Relaxed structures from a DFT study of Zn on Mo's site in MoS2 (P63/mmc)

They can include metastable forms and reference structures, such as a clean host or a free molecule. Learned potentials proposed many of the starting structures, and made any amorphous part.

A periodic cell (Mo37S76Zn, atomic moments summing to 1.7 μB), relaxed in r2SCAN+rVV10:
114
Lattice="-11.1062 -8.2442 0 1.5866 -13.7404 0 -3.1732 -5.4962 12.4361" pbc="T T T"
S -9.527 -18.216 1.546
S -4.776 -15.59 1.546
S -1.621 -15.592 1.549
S -7.933 -15.527 1.55
S -0.072 -12.862 1.544
S -9.526 -12.795 1.545
S -6.342 -12.824 1.546
S -3.204 -12.84 1.548
S -7.889 -10.102 1.543
S -4.731 -10.08 1.545
S -9.419 -7.386 1.534
S -6.297 -7.345 1.547
S -3.157 -7.327 1.548
S -0.009 -7.273 1.548
S -4.773 -4.586 1.548
S -1.592 -4.557 1.547
S -6.381 -18.337 1.566
S -1.56 -10.085 1.568
S -11.108 -10.04 1.563
Mo -6.29 -20.202 3.103
Zn -9.498 -20.138 3.134
Mo -4.776 -17.416 3.107
Mo -7.952 -17.333 3.11
Mo -3.199 -14.671 3.107
Mo -0.059 -14.676 3.107
Mo -9.523 -14.614 3.107
Mo -6.341 -14.647 3.106
Mo -11.11 -11.883 3.106
Mo -7.924 -11.914 3.106
Mo -4.764 -11.907 3.107
Mo -1.638 -11.941 3.11
Mo -9.448 -9.188 3.103
Mo -6.311 -9.176 3.106
Mo -3.155 -9.161 3.108
Mo 0.003 -9.078 3.112
Mo -4.738 -6.414 3.107
Mo -1.592 -6.382 3.107
Mo -3.19 -3.671 3.107
S -6.379 -18.339 4.647
S -11.107 -10.04 4.647
S -7.835 -21.126 4.676
S -3.187 -18.326 4.666
S -9.526 -18.198 4.689
S -4.777 -15.59 4.668
S -1.621 -15.593 4.665
S -11.116 -15.512 4.67
S -7.931 -15.523 4.666
S -0.083 -12.866 4.684
S -9.526 -12.793 4.667
S -6.343 -12.823 4.665
S -3.208 -12.841 4.668
S -7.891 -10.101 4.667
S -4.733 -10.081 4.669
S -1.562 -10.084 4.652
S -6.3 -7.345 4.665
S -3.158 -7.327 4.667
S -1.591 -4.555 4.666
S -11.106 -22.901 7.77
S -9.518 -20.152 7.767
S -6.344 -20.152 7.769
S -11.106 -17.403 7.77
S -7.931 -17.403 7.769
S -4.759 -17.405 7.771
S -1.585 -17.403 7.774
S -12.692 -14.655 7.772
S -9.519 -14.656 7.771
S -6.345 -14.656 7.771
S -3.171 -14.656 7.771
S -11.107 -11.907 7.772
S -7.933 -11.907 7.771
S -4.759 -11.908 7.771
S -1.586 -11.907 7.77
S -9.519 -9.16 7.77
S -6.346 -9.159 7.771
S -3.171 -9.159 7.771
S -4.759 -6.411 7.772
Mo -9.519 -23.816 9.327
Mo -11.105 -21.068 9.323
Mo -7.932 -21.068 9.324
Mo -12.692 -18.32 9.327
Mo -9.519 -18.319 9.324
Mo -6.345 -18.32 9.326
Mo -3.172 -18.32 9.328
Mo -11.106 -15.572 9.326
Mo -7.932 -15.572 9.327
Mo -4.758 -15.572 9.325
Mo -1.585 -15.571 9.329
Mo -12.692 -12.824 9.329
Mo -9.519 -12.823 9.326
Mo -6.345 -12.823 9.326
Mo -3.172 -12.824 9.326
Mo -7.933 -10.075 9.326
Mo -4.759 -10.075 9.326
Mo -6.345 -7.327 9.326
Mo -3.172 -7.327 9.326
S -11.105 -22.898 10.883
S -7.933 -22.9 10.881
S -12.691 -20.153 10.881
S -9.519 -20.152 10.878
S -6.346 -20.152 10.881
S -11.105 -17.404 10.881
S -7.932 -17.404 10.881
S -4.759 -17.404 10.883
S -1.585 -17.404 10.885
S -12.691 -14.656 10.883
S -9.519 -14.655 10.881
S -6.344 -14.656 10.881
S -3.172 -14.655 10.883
S -11.104 -11.908 10.883
S -7.932 -11.907 10.881
S -4.759 -11.908 10.881
S -6.346 -9.159 10.881
S -3.173 -9.159 10.881
S -4.759 -6.412 10.883

A periodic cell (Mo37S76Zn, charge -1, atomic moments summing to 0.9 μB), relaxed in r2SCAN+rVV10:
114
Lattice="-11.1062 -8.2442 0 1.5866 -13.7404 0 -3.1732 -5.4962 12.4361" pbc="T T T"
S -7.842 -21.118 1.547
S -9.52 -18.213 1.538
S -4.778 -15.6 1.548
S -1.621 -15.599 1.55
S -7.932 -15.531 1.546
S -3.211 -12.855 1.542
S -0.075 -12.863 1.549
S -9.523 -12.802 1.545
S -6.346 -12.83 1.546
S -7.894 -10.102 1.546
S -4.73 -10.092 1.547
S -6.294 -7.356 1.543
S -3.151 -7.339 1.55
S -0.004 -7.279 1.544
S -4.77 -4.598 1.548
S -1.592 -4.564 1.55
S -6.375 -18.342 1.567
S -11.107 -10.053 1.563
S -1.551 -10.097 1.57
Mo -6.278 -20.205 3.107
Zn -9.498 -20.127 3.126
Mo -4.771 -17.426 3.107
Mo -7.933 -17.336 3.107
Mo -6.346 -14.652 3.106
Mo -3.203 -14.679 3.107
Mo -0.048 -14.691 3.108
Mo -9.521 -14.621 3.107
Mo -1.647 -11.963 3.108
Mo -11.108 -11.893 3.106
Mo -7.923 -11.916 3.106
Mo -4.767 -11.922 3.106
Mo -9.46 -9.199 3.107
Mo -6.309 -9.182 3.106
Mo -3.152 -9.173 3.107
Mo 0.005 -9.079 3.108
Mo -4.734 -6.429 3.106
Mo -1.584 -6.392 3.107
Mo -3.191 -3.679 3.106
S -6.374 -18.342 4.647
S -1.552 -10.096 4.645
S -7.839 -21.12 4.671
S -3.183 -18.339 4.664
S -9.521 -18.206 4.684
S -4.778 -15.6 4.665
S -1.622 -15.601 4.664
S -11.11 -15.522 4.67
S -7.932 -15.53 4.668
S -3.213 -12.856 4.672
S -0.082 -12.867 4.674
S -9.523 -12.802 4.667
S -6.347 -12.83 4.666
S -11.106 -10.054 4.651
S -7.893 -10.102 4.667
S -4.73 -10.093 4.665
S -6.293 -7.356 4.669
S -3.151 -7.339 4.663
S -1.592 -4.565 4.663
S -11.106 -22.901 7.769
S -9.518 -20.152 7.765
S -6.344 -20.151 7.768
S -11.106 -17.402 7.767
S -7.931 -17.403 7.767
S -4.758 -17.405 7.771
S -1.585 -17.403 7.774
S -12.692 -14.654 7.772
S -9.519 -14.655 7.771
S -6.344 -14.656 7.77
S -3.17 -14.656 7.771
S -11.107 -11.907 7.772
S -7.933 -11.908 7.771
S -4.759 -11.908 7.77
S -1.586 -11.908 7.767
S -9.519 -9.16 7.768
S -6.346 -9.159 7.77
S -3.172 -9.159 7.769
S -4.758 -6.41 7.772
Mo -9.519 -23.816 9.326
Mo -11.105 -21.068 9.322
Mo -7.932 -21.068 9.322
Mo -12.692 -18.32 9.325
Mo -9.519 -18.32 9.321
Mo -6.344 -18.32 9.326
Mo -3.172 -18.32 9.329
Mo -11.106 -15.572 9.326
Mo -7.931 -15.572 9.325
Mo -4.758 -15.572 9.325
Mo -1.585 -15.571 9.329
Mo -12.692 -12.824 9.33
Mo -9.519 -12.823 9.327
Mo -6.346 -12.824 9.325
Mo -3.172 -12.824 9.325
Mo -7.933 -10.075 9.325
Mo -4.759 -10.076 9.325
Mo -6.345 -7.327 9.326
Mo -3.172 -7.328 9.326
S -11.104 -22.897 10.883
S -7.933 -22.899 10.881
S -12.691 -20.152 10.88
S -9.518 -20.151 10.877
S -6.346 -20.152 10.88
S -11.105 -17.405 10.879
S -7.933 -17.405 10.879
S -4.759 -17.404 10.884
S -1.585 -17.403 10.887
S -12.692 -14.657 10.884
S -9.519 -14.656 10.881
S -6.344 -14.657 10.881
S -3.172 -14.655 10.883
S -11.105 -11.907 10.885
S -7.932 -11.907 10.881
S -4.759 -11.908 10.88
S -6.346 -9.159 10.881
S -3.172 -9.16 10.881
S -4.759 -6.412 10.884

A periodic cell (Mo37S76Zn, charge -3, atomic moments summing to 0.9 μB), relaxed in r2SCAN+rVV10:
114
Lattice="-11.1062 -8.2442 0 1.5866 -13.7404 0 -3.1732 -5.4962 12.4361" pbc="T T T"
S -1.623 -15.592 1.546
S -7.936 -15.526 1.546
S -9.521 -12.79 1.548
S -6.343 -12.826 1.545
S -3.203 -12.845 1.541
S -7.886 -10.1 1.54
S -4.73 -10.089 1.55
S -6.296 -7.352 1.543
S -0.003 -7.27 1.54
S -7.846 -21.121 1.558
S -6.379 -18.34 1.569
S -9.53 -18.226 1.552
S -4.781 -15.592 1.551
S -0.068 -12.856 1.557
S -1.563 -10.084 1.567
S -11.108 -10.04 1.568
S -3.149 -7.328 1.551
S -4.773 -4.593 1.551
S -1.591 -4.551 1.551
Mo -6.27 -20.195 3.107
Zn -9.507 -20.137 3.119
Mo -4.779 -17.421 3.106
Mo -7.935 -17.328 3.106
Mo -3.201 -14.671 3.106
Mo -0.055 -14.693 3.108
Mo -9.524 -14.612 3.106
Mo -6.351 -14.643 3.106
Mo -11.108 -11.881 3.107
Mo -7.912 -11.908 3.106
Mo -4.764 -11.926 3.106
Mo -1.657 -11.927 3.106
Mo -9.448 -9.211 3.107
Mo -6.309 -9.179 3.106
Mo -3.152 -9.163 3.106
Mo -0.022 -9.069 3.106
Mo -4.735 -6.427 3.106
Mo -1.577 -6.376 3.106
Mo -3.197 -3.667 3.106
S -6.378 -18.34 4.643
S -1.563 -10.084 4.645
S -11.108 -10.041 4.646
S -7.842 -21.123 4.66
S -3.187 -18.334 4.661
S -9.53 -18.225 4.663
S -4.781 -15.592 4.661
S -1.624 -15.593 4.667
S -11.109 -15.515 4.671
S -7.936 -15.527 4.667
S -0.073 -12.859 4.662
S -9.521 -12.791 4.664
S -6.344 -12.826 4.667
S -3.204 -12.846 4.671
S -7.885 -10.1 4.673
S -4.729 -10.09 4.662
S -6.295 -7.352 4.67
S -3.148 -7.328 4.662
S -1.592 -4.552 4.662
S -11.106 -22.9 7.765
S -9.519 -20.152 7.762
S -6.344 -20.151 7.765
S -11.105 -17.402 7.763
S -7.932 -17.404 7.763
S -4.757 -17.404 7.771
S -1.585 -17.404 7.774
S -12.693 -14.654 7.772
S -9.52 -14.655 7.768
S -6.344 -14.657 7.769
S -3.17 -14.656 7.769
S -11.107 -11.908 7.77
S -7.933 -11.908 7.77
S -4.759 -11.908 7.769
S -1.585 -11.908 7.764
S -9.52 -9.159 7.765
S -6.345 -9.157 7.768
S -3.172 -9.158 7.768
S -4.758 -6.409 7.772
Mo -9.52 -23.816 9.326
Mo -11.106 -21.07 9.322
Mo -7.932 -21.069 9.321
Mo -12.692 -18.321 9.324
Mo -9.52 -18.32 9.32
Mo -6.345 -18.32 9.327
Mo -3.173 -18.321 9.332
Mo -11.106 -15.573 9.326
Mo -7.933 -15.573 9.325
Mo -4.758 -15.573 9.326
Mo -1.585 -15.571 9.329
Mo -12.692 -12.824 9.331
Mo -9.52 -12.824 9.328
Mo -6.346 -12.825 9.326
Mo -3.172 -12.825 9.325
Mo -7.934 -10.075 9.325
Mo -4.759 -10.076 9.325
Mo -6.345 -7.327 9.327
Mo -3.174 -7.327 9.327
S -11.105 -22.898 10.886
S -7.933 -22.899 10.882
S -12.69 -20.152 10.882
S -9.518 -20.152 10.878
S -6.346 -20.151 10.883
S -11.105 -17.405 10.88
S -7.934 -17.404 10.881
S -4.759 -17.404 10.889
S -1.585 -17.403 10.89
S -12.691 -14.656 10.888
S -9.519 -14.656 10.884
S -6.345 -14.657 10.884
S -3.171 -14.655 10.887
S -11.105 -11.907 10.888
S -7.932 -11.906 10.883
S -4.758 -11.908 10.882
S -6.346 -9.159 10.882
S -3.172 -9.16 10.883
S -4.759 -6.411 10.89

A periodic cell (Mo17S36Zn, net moment 2 μB), relaxed in HSE06:
54
Lattice="9.5196 0 0 4.7598 8.2442 0 0 0 12.4361" pbc="T T T"
S 1.677 0.84 1.538
S 7.948 6.421 1.548
S 4.779 0.913 1.568
S 7.895 0.883 1.552
S 3.143 3.65 1.585
S 6.353 3.653 1.583
S 9.502 3.78 1.556
S 4.755 6.414 1.574
S 11.102 6.429 1.559
Mo 3.199 1.779 3.097
Mo 6.319 1.814 3.111
Zn 9.562 1.862 3.125
Mo 4.749 4.572 3.103
Mo 7.929 4.643 3.109
Mo 11.07 4.64 3.107
Mo 6.393 7.287 3.099
Mo 9.525 7.333 3.103
Mo 12.66 7.304 3.098
S 4.766 0.911 4.639
S 3.144 3.647 4.62
S 6.348 3.658 4.634
S 4.753 6.418 4.625
S 11.107 6.436 4.647
S 1.668 0.841 4.658
S 7.881 0.884 4.666
S 9.505 3.8 4.673
S 7.945 6.427 4.659
S 3.174 1.832 7.79
S 6.346 1.831 7.79
S 9.52 1.832 7.789
S 4.759 4.58 7.79
S 7.933 4.581 7.79
S 11.106 4.581 7.789
S 6.346 7.328 7.791
S 9.52 7.33 7.79
S 12.694 7.329 7.79
Mo 1.59 0.919 9.325
Mo 4.763 0.921 9.325
Mo 7.936 0.92 9.324
Mo 3.176 3.667 9.324
Mo 6.35 3.667 9.324
Mo 9.523 3.668 9.323
Mo 4.763 6.416 9.325
Mo 7.936 6.416 9.324
Mo 11.111 6.416 9.324
S 3.173 1.832 10.859
S 6.347 1.832 10.859
S 9.52 1.833 10.858
S 4.759 4.579 10.858
S 7.933 4.58 10.857
S 11.106 4.581 10.858
S 6.347 7.328 10.858
S 9.521 7.329 10.858
S 12.692 7.329 10.859

A periodic cell (Mo17S36Zn, charge -2), relaxed in HSE06:
54
Lattice="9.5196 0 0 4.7598 8.2442 0 0 0 12.4361" pbc="T T T"
S 4.774 0.902 1.545
S 9.51 3.775 1.548
S 7.945 6.427 1.54
S 11.1 6.44 1.547
S 1.664 0.858 1.552
S 7.899 0.895 1.575
S 3.136 3.643 1.597
S 6.353 3.658 1.587
S 4.757 6.413 1.583
Mo 3.231 1.769 3.104
Mo 6.298 1.809 3.103
Zn 9.569 1.876 3.116
Mo 4.748 4.57 3.103
Mo 7.91 4.659 3.103
Mo 11.081 4.667 3.102
Mo 6.388 7.265 3.104
Mo 9.52 7.332 3.103
Mo 12.659 7.29 3.105
S 7.894 0.889 4.639
S 3.135 3.644 4.609
S 6.353 3.659 4.619
S 4.757 6.412 4.625
S 1.668 0.856 4.658
S 4.775 0.9 4.662
S 9.51 3.777 4.661
S 7.946 6.425 4.666
S 11.1 6.438 4.66
S 3.173 1.832 7.788
S 6.348 1.831 7.788
S 9.52 1.833 7.787
S 4.758 4.58 7.789
S 7.933 4.58 7.788
S 11.105 4.58 7.787
S 6.345 7.329 7.789
S 9.52 7.33 7.79
S 12.693 7.331 7.787
Mo 1.59 0.919 9.325
Mo 4.763 0.921 9.325
Mo 7.937 0.919 9.325
Mo 3.175 3.666 9.325
Mo 6.35 3.666 9.325
Mo 9.523 3.668 9.325
Mo 4.762 6.416 9.325
Mo 7.934 6.415 9.325
Mo 11.111 6.415 9.324
S 3.172 1.831 10.863
S 6.349 1.831 10.863
S 9.52 1.832 10.862
S 4.759 4.579 10.861
S 7.933 4.579 10.861
S 11.106 4.58 10.861
S 6.346 7.329 10.862
S 9.521 7.327 10.86
S 12.693 7.33 10.862

A periodic cell (Mo17S36Zn, charge -3, net moment 1 μB), relaxed in HSE06:
54
Lattice="9.5196 0 0 4.7598 8.2442 0 0 0 12.4361" pbc="T T T"
S 4.756 0.91 1.546
S 7.958 6.422 1.545
S 11.092 6.414 1.547
S 1.652 0.863 1.562
S 7.872 0.881 1.573
S 3.169 3.664 1.581
S 6.358 3.663 1.582
S 9.507 3.748 1.558
S 4.764 6.437 1.592
Mo 3.227 1.822 3.104
Mo 6.275 1.818 3.103
Zn 9.542 1.854 3.116
Mo 4.762 4.587 3.103
Mo 11.119 4.63 3.102
Mo 7.919 4.65 3.101
Mo 6.419 7.285 3.104
Mo 9.516 7.325 3.103
Mo 12.629 7.28 3.105
S 1.657 0.86 4.65
S 7.867 0.875 4.641
S 3.169 3.665 4.625
S 6.359 3.663 4.621
S 9.506 3.747 4.648
S 4.765 6.435 4.618
S 4.757 0.908 4.661
S 7.959 6.42 4.66
S 11.091 6.41 4.659
S 3.173 1.832 7.785
S 6.348 1.831 7.785
S 9.52 1.834 7.785
S 4.76 4.582 7.787
S 7.934 4.58 7.786
S 11.105 4.58 7.785
S 6.346 7.329 7.786
S 9.52 7.331 7.788
S 12.693 7.332 7.785
Mo 1.591 0.918 9.324
Mo 4.763 0.922 9.326
Mo 7.936 0.919 9.325
Mo 3.175 3.666 9.325
Mo 6.351 3.666 9.325
Mo 9.523 3.669 9.326
Mo 4.763 6.417 9.325
Mo 7.934 6.415 9.325
Mo 11.112 6.414 9.325
S 3.171 1.831 10.865
S 6.35 1.83 10.866
S 9.521 1.832 10.864
S 4.761 4.58 10.863
S 7.933 4.58 10.864
S 11.106 4.58 10.864
S 6.347 7.331 10.864
S 9.522 7.328 10.862
S 12.693 7.331 10.865

A periodic cell (Mo17S36Zn, charge -4), relaxed in HSE06:
54
Lattice="9.5196 0 0 4.7598 8.2442 0 0 0 12.4361" pbc="T T T"
S 4.747 0.896 1.548
S 1.622 0.862 1.584
S 7.865 0.879 1.578
S 3.14 3.644 1.6
S 6.334 3.656 1.594
S 9.492 3.748 1.562
S 4.748 6.409 1.604
S 7.928 6.419 1.575
S 11.083 6.421 1.552
Mo 3.221 1.789 3.122
Mo 6.255 1.809 3.114
Zn 9.536 1.847 3.114
Mo 4.737 4.567 3.118
Mo 7.904 4.63 3.111
Mo 11.09 4.642 3.112
Mo 6.372 7.275 3.125
Mo 9.508 7.325 3.118
Mo 12.63 7.261 3.12
S 3.136 3.648 4.634
S 6.34 3.656 4.631
S 4.744 6.404 4.642
S 1.639 0.854 4.673
S 4.753 0.896 4.689
S 7.871 0.876 4.652
S 9.492 3.729 4.653
S 7.934 6.409 4.661
S 11.081 6.415 4.681
S 3.174 1.833 7.788
S 6.349 1.828 7.788
S 9.523 1.836 7.789
S 4.765 4.584 7.785
S 7.932 4.578 7.788
S 11.106 4.58 7.791
S 6.342 7.327 7.788
S 9.52 7.33 7.791
S 12.692 7.334 7.784
Mo 1.593 0.914 9.327
Mo 4.763 0.92 9.33
Mo 7.94 0.92 9.329
Mo 3.184 3.671 9.328
Mo 6.348 3.663 9.329
Mo 9.522 3.673 9.33
Mo 4.759 6.418 9.328
Mo 7.926 6.411 9.329
Mo 11.112 6.416 9.328
S 3.172 1.832 10.868
S 6.351 1.829 10.873
S 9.524 1.834 10.868
S 4.765 4.585 10.871
S 7.928 4.578 10.868
S 11.109 4.581 10.867
S 6.343 7.33 10.87
S 9.521 7.328 10.867
S 12.692 7.333 10.87

A periodic cell (Mo17S36Zn, charge -2), relaxed in HSE06:
54
Lattice="9.5196 0 0 4.7598 8.2442 0 0 0 12.4361" pbc="T T T"
S 7.963 6.426 1.537
S 1.659 0.847 1.563
S 4.748 0.916 1.562
S 7.853 0.864 1.566
S 3.179 3.67 1.578
S 6.367 3.657 1.582
S 9.503 3.763 1.569
S 4.762 6.443 1.585
S 11.089 6.408 1.55
Mo 3.207 1.833 3.101
Mo 6.284 1.816 3.104
Zn 9.526 1.846 3.119
Mo 4.774 4.593 3.102
Mo 11.121 4.623 3.103
Mo 7.931 4.664 3.103
Mo 6.425 7.278 3.101
Mo 9.515 7.323 3.102
Mo 12.631 7.276 3.103
S 1.661 0.845 4.641
S 4.746 0.914 4.643
S 7.847 0.858 4.649
S 3.179 3.67 4.626
S 6.367 3.658 4.624
S 9.504 3.768 4.643
S 4.763 6.443 4.62
S 7.962 6.426 4.666
S 11.089 6.407 4.654
S 3.173 1.833 7.789
S 6.348 1.831 7.788
S 9.52 1.833 7.788
S 4.761 4.581 7.79
S 7.934 4.581 7.789
S 11.106 4.58 7.788
S 6.347 7.329 7.79
S 9.521 7.331 7.79
S 12.693 7.33 7.788
Mo 1.591 0.919 9.325
Mo 4.764 0.922 9.326
Mo 7.936 0.919 9.325
Mo 3.176 3.667 9.325
Mo 6.351 3.667 9.326
Mo 9.523 3.668 9.325
Mo 4.763 6.417 9.326
Mo 7.936 6.415 9.326
Mo 11.112 6.415 9.325
S 3.172 1.832 10.863
S 6.348 1.831 10.864
S 9.52 1.832 10.863
S 4.761 4.58 10.861
S 7.934 4.58 10.861
S 11.107 4.58 10.862
S 6.348 7.33 10.863
S 9.522 7.329 10.861
S 12.693 7.33 10.863

A periodic cell (Mo17S36Zn), relaxed in HSE06:
54
Lattice="9.5196 0 0 4.7598 8.2442 0 0 0 12.4361" pbc="T T T"
S 1.72 0.808 1.533
S 9.494 3.834 1.548
S 7.964 6.43 1.513
S 4.8 0.914 1.574
S 7.944 0.916 1.586
S 3.123 3.637 1.597
S 6.353 3.662 1.588
S 4.759 6.406 1.581
S 11.122 6.447 1.574
Mo 3.21 1.75 3.103
Mo 6.334 1.826 3.117
Zn 9.635 1.901 3.091
Mo 4.741 4.564 3.111
Mo 7.882 4.697 3.115
Mo 11.055 4.655 3.11
Mo 6.413 7.222 3.104
Mo 9.526 7.335 3.111
Mo 12.689 7.311 3.115
S 4.787 0.914 4.648
S 7.934 0.911 4.647
S 3.12 3.632 4.617
S 6.35 3.664 4.641
S 4.764 6.406 4.639
S 11.119 6.443 4.65
S 1.697 0.819 4.658
S 9.495 3.834 4.676
S 7.959 6.437 4.707
S 3.185 1.838 7.791
S 6.358 1.838 7.79
S 9.533 1.839 7.791
S 4.768 4.586 7.792
S 7.944 4.587 7.792
S 11.118 4.588 7.79
S 6.357 7.335 7.794
S 9.533 7.338 7.792
S 12.705 7.337 7.79
Mo 1.602 0.926 9.327
Mo 4.776 0.928 9.326
Mo 7.949 0.927 9.325
Mo 3.187 3.673 9.325
Mo 6.361 3.674 9.325
Mo 9.535 3.675 9.325
Mo 4.774 6.422 9.325
Mo 7.948 6.423 9.325
Mo 11.123 6.423 9.325
S 3.186 1.838 10.861
S 6.36 1.839 10.86
S 9.532 1.84 10.86
S 4.769 4.585 10.859
S 7.944 4.587 10.857
S 11.118 4.588 10.859
S 6.357 7.334 10.859
S 9.534 7.336 10.858
S 12.704 7.336 10.86

A periodic cell (Mo17S36Zn, charge -1, net moment 1 μB), relaxed in HSE06:
54
Lattice="9.5196 0 0 4.7598 8.2442 0 0 0 12.4361" pbc="T T T"
S 1.656 0.86 1.546
S 9.507 3.761 1.546
S 4.768 0.906 1.555
S 7.891 0.889 1.56
S 3.151 3.653 1.587
S 6.356 3.658 1.586
S 4.759 6.421 1.585
S 7.947 6.424 1.551
S 11.099 6.428 1.555
Mo 3.215 1.791 3.103
Mo 6.302 1.802 3.105
Zn 9.557 1.864 3.117
Mo 4.751 4.573 3.103
Mo 7.933 4.641 3.104
Mo 11.091 4.64 3.104
Mo 6.396 7.298 3.103
Mo 9.522 7.332 3.103
Mo 12.645 7.303 3.103
S 3.151 3.652 4.62
S 6.356 3.659 4.622
S 4.759 6.421 4.621
S 1.658 0.858 4.663
S 4.766 0.905 4.652
S 7.883 0.886 4.655
S 9.507 3.766 4.667
S 7.947 6.424 4.655
S 11.099 6.428 4.652
S 3.174 1.832 7.79
S 6.347 1.831 7.789
S 9.52 1.833 7.789
S 4.759 4.581 7.79
S 7.933 4.58 7.789
S 11.106 4.58 7.789
S 6.346 7.329 7.79
S 9.519 7.329 7.791
S 12.694 7.33 7.789
Mo 1.59 0.919 9.325
Mo 4.764 0.92 9.325
Mo 7.937 0.92 9.324
Mo 3.176 3.667 9.325
Mo 6.35 3.667 9.324
Mo 9.523 3.668 9.324
Mo 4.763 6.416 9.325
Mo 7.935 6.415 9.325
Mo 11.111 6.415 9.324
S 3.173 1.832 10.86
S 6.348 1.832 10.86
S 9.52 1.833 10.86
S 4.76 4.58 10.859
S 7.933 4.58 10.859
S 11.106 4.581 10.859
S 6.346 7.329 10.86
S 9.52 7.328 10.858
S 12.693 7.33 10.86

A periodic cell (Mo17S36Zn, net moment 2 μB), relaxed in DD-RSH-CAM:
54
Lattice="9.5196 0 0 4.7598 8.2442 0 0 0 12.4361" pbc="T T T"
S 1.679 0.839 1.536
S 7.89 0.881 1.547
S 7.948 6.421 1.548
S 4.778 0.914 1.569
S 3.145 3.651 1.584
S 6.353 3.654 1.583
S 9.502 3.784 1.552
S 4.755 6.415 1.574
S 11.102 6.428 1.56
Mo 3.198 1.782 3.097
Mo 6.319 1.814 3.111
Zn 9.559 1.86 3.125
Mo 4.749 4.572 3.103
Mo 7.929 4.642 3.109
Mo 11.072 4.638 3.107
Mo 6.393 7.288 3.099
Mo 9.525 7.333 3.103
Mo 12.66 7.305 3.098
S 4.765 0.912 4.638
S 3.146 3.649 4.62
S 6.349 3.658 4.634
S 4.753 6.418 4.625
S 11.107 6.435 4.645
S 1.671 0.84 4.662
S 7.877 0.882 4.67
S 9.505 3.803 4.676
S 7.945 6.427 4.659
S 3.174 1.831 7.79
S 6.346 1.831 7.79
S 9.52 1.832 7.79
S 4.759 4.58 7.791
S 7.933 4.58 7.79
S 11.106 4.58 7.79
S 6.346 7.328 7.792
S 9.52 7.33 7.791
S 12.693 7.329 7.79
Mo 1.591 0.919 9.325
Mo 4.764 0.921 9.325
Mo 7.937 0.92 9.324
Mo 3.176 3.667 9.324
Mo 6.35 3.667 9.324
Mo 9.523 3.669 9.323
Mo 4.763 6.416 9.325
Mo 7.936 6.416 9.324
Mo 11.111 6.416 9.324
S 3.173 1.832 10.859
S 6.347 1.832 10.858
S 9.52 1.833 10.858
S 4.759 4.579 10.858
S 7.933 4.58 10.856
S 11.105 4.581 10.857
S 6.346 7.328 10.858
S 9.521 7.328 10.857
S 12.692 7.329 10.858

A periodic cell (Mo17S36Zn, charge -2), relaxed in DD-RSH-CAM:
54
Lattice="9.5196 0 0 4.7598 8.2442 0 0 0 12.4361" pbc="T T T"
S 1.667 0.857 1.548
S 4.774 0.902 1.546
S 9.51 3.778 1.545
S 7.945 6.426 1.541
S 11.101 6.441 1.548
S 7.896 0.894 1.571
S 3.135 3.643 1.598
S 6.353 3.658 1.587
S 4.757 6.413 1.584
Mo 3.23 1.768 3.104
Mo 6.299 1.809 3.103
Zn 9.568 1.875 3.116
Mo 4.748 4.57 3.103
Mo 7.911 4.658 3.103
Mo 11.079 4.667 3.102
Mo 6.389 7.267 3.104
Mo 9.519 7.332 3.103
Mo 12.659 7.293 3.105
S 7.891 0.888 4.644
S 3.135 3.644 4.609
S 6.353 3.659 4.619
S 4.757 6.412 4.625
S 1.671 0.854 4.662
S 4.776 0.901 4.661
S 9.51 3.78 4.665
S 7.946 6.425 4.666
S 11.1 6.438 4.658
S 3.173 1.831 7.788
S 6.348 1.831 7.788
S 9.52 1.833 7.787
S 4.758 4.58 7.789
S 7.933 4.58 7.788
S 11.105 4.58 7.787
S 6.345 7.329 7.789
S 9.52 7.33 7.79
S 12.693 7.331 7.787
Mo 1.59 0.919 9.324
Mo 4.763 0.921 9.326
Mo 7.937 0.92 9.325
Mo 3.175 3.666 9.325
Mo 6.35 3.666 9.325
Mo 9.523 3.668 9.325
Mo 4.762 6.416 9.325
Mo 7.934 6.415 9.325
Mo 11.111 6.415 9.324
S 3.172 1.831 10.863
S 6.349 1.83 10.863
S 9.52 1.832 10.862
S 4.759 4.579 10.86
S 7.933 4.579 10.86
S 11.106 4.58 10.861
S 6.346 7.329 10.861
S 9.521 7.327 10.859
S 12.693 7.33 10.862

A periodic cell (Mo17S36Zn, charge -3, net moment 1 μB), relaxed in DD-RSH-CAM:
54
Lattice="9.5196 0 0 4.7598 8.2442 0 0 0 12.4361" pbc="T T T"
S 4.756 0.91 1.547
S 7.958 6.423 1.546
S 11.093 6.415 1.547
S 1.655 0.861 1.558
S 7.87 0.879 1.569
S 3.168 3.663 1.583
S 6.358 3.663 1.583
S 9.506 3.753 1.554
S 4.764 6.437 1.592
Mo 3.226 1.82 3.104
Mo 6.277 1.817 3.103
Zn 9.542 1.854 3.116
Mo 4.761 4.586 3.103
Mo 11.116 4.631 3.102
Mo 7.92 4.65 3.101
Mo 6.419 7.286 3.104
Mo 9.516 7.326 3.103
Mo 12.629 7.281 3.105
S 7.865 0.873 4.645
S 3.167 3.665 4.623
S 6.359 3.663 4.62
S 4.765 6.435 4.618
S 1.661 0.857 4.654
S 4.758 0.909 4.66
S 9.506 3.752 4.652
S 7.959 6.421 4.659
S 11.092 6.411 4.659
S 3.173 1.832 7.785
S 6.348 1.83 7.785
S 9.52 1.834 7.786
S 4.76 4.582 7.787
S 7.934 4.58 7.786
S 11.105 4.58 7.785
S 6.346 7.329 7.786
S 9.52 7.331 7.788
S 12.693 7.332 7.784
Mo 1.591 0.918 9.324
Mo 4.763 0.922 9.326
Mo 7.936 0.919 9.325
Mo 3.175 3.666 9.325
Mo 6.351 3.666 9.324
Mo 9.523 3.67 9.326
Mo 4.763 6.417 9.325
Mo 7.934 6.415 9.325
Mo 11.112 6.414 9.325
S 3.171 1.831 10.865
S 6.35 1.83 10.866
S 9.521 1.832 10.864
S 4.761 4.58 10.863
S 7.933 4.579 10.864
S 11.106 4.58 10.865
S 6.347 7.331 10.864
S 9.522 7.328 10.862
S 12.692 7.332 10.865
